Relaxed structures: Bi2S3

In Bi2S3, every Bi atom was replaced by As, In or Sb. Each began in the structure of Bi2S3, and the atoms and the lattice relaxed within its symmetry.

Bi2S3 (R-3m), relaxed in r2SCAN+rVV10 (VASP):
{"group": "R-3m", "cell": {"a": 4.018, "c": 28.058}, "sites": [["Bi", "6c", 0, 0, 0.3998], ["S", "3a", 0, 0, 0], ["S", "6c", 0, 0, 0.2158]]}

Bi2S3 (R-3m), relaxed in LDA (SIESTA):
{"group": "R-3m", "cell": {"a": 4.003, "c": 26.389}, "sites": [["Bi", "6c", 0, 0, 0.4026], ["S", "3a", 0, 0, 0], ["S", "6c", 0, 0, 0.2082]]}

As2S3 (R-3m), unstable to distortion according to a learned potential, relaxed in PBE+D3(BJ) (VASP):
{"group": "R-3m", "cell": {"a": 3.6, "c": 26.456}, "sites": [["As", "6c", 0, 0, 0.3965], ["S", "3a", 0, 0, 0], ["S", "6c", 0, 0, 0.2187]]}

As2S3 (R-3m), unstable to distortion according to a learned potential, relaxed in r2SCAN+rVV10 (VASP):
{"group": "R-3m", "cell": {"a": 3.607, "c": 27.021}, "sites": [["As", "6c", 0, 0, 0.3956], ["S", "3a", 0, 0, 0], ["S", "6c", 0, 0, 0.2209]]}

As2S3 (R-3m), unstable to distortion according to a learned potential, relaxed in LDA (SIESTA):
{"group": "R-3m", "cell": {"a": 3.609, "c": 25.463}, "sites": [["As", "6c", 0, 0, 0.3985], ["S", "3a", 0, 0, 0], ["S", "6c", 0, 0, 0.2139]]}

In2S3 (R-3m), relaxed in PBE+D3(BJ) (VASP):
{"group": "R-3m", "cell": {"a": 3.81, "c": 26.361}, "sites": [["In", "6c", 0, 0, 0.4007], ["S", "3a", 0, 0, 0], ["S", "6c", 0, 0, 0.2192]]}

In2S3 (R-3m), relaxed in LDA (SIESTA):
{"group": "R-3m", "cell": {"a": 3.784, "c": 25.589}, "sites": [["In", "6c", 0, 0, 0.4019], ["S", "3a", 0, 0, 0], ["S", "6c", 0, 0, 0.2162]]}

Sb2S3 (R-3m), relaxed in PBE+D3(BJ) (VASP):
{"group": "R-3m", "cell": {"a": 3.879, "c": 27.153}, "sites": [["S", "3a", 0, 0, 0], ["S", "6c", 0, 0, 0.2142], ["Sb", "6c", 0, 0, 0.3994]]}

Sb2S3 (R-3m), relaxed in r2SCAN+rVV10 (VASP):
{"group": "R-3m", "cell": {"a": 3.89, "c": 27.819}, "sites": [["S", "3a", 0, 0, 0], ["S", "6c", 0, 0, 0.217], ["Sb", "6c", 0, 0, 0.3983]]}

Sb2S3 (R-3m), relaxed in LDA (SIESTA):
{"group": "R-3m", "cell": {"a": 3.881, "c": 26.155}, "sites": [["S", "3a", 0, 0, 0], ["S", "6c", 0, 0, 0.2092], ["Sb", "6c", 0, 0, 0.4013]]}
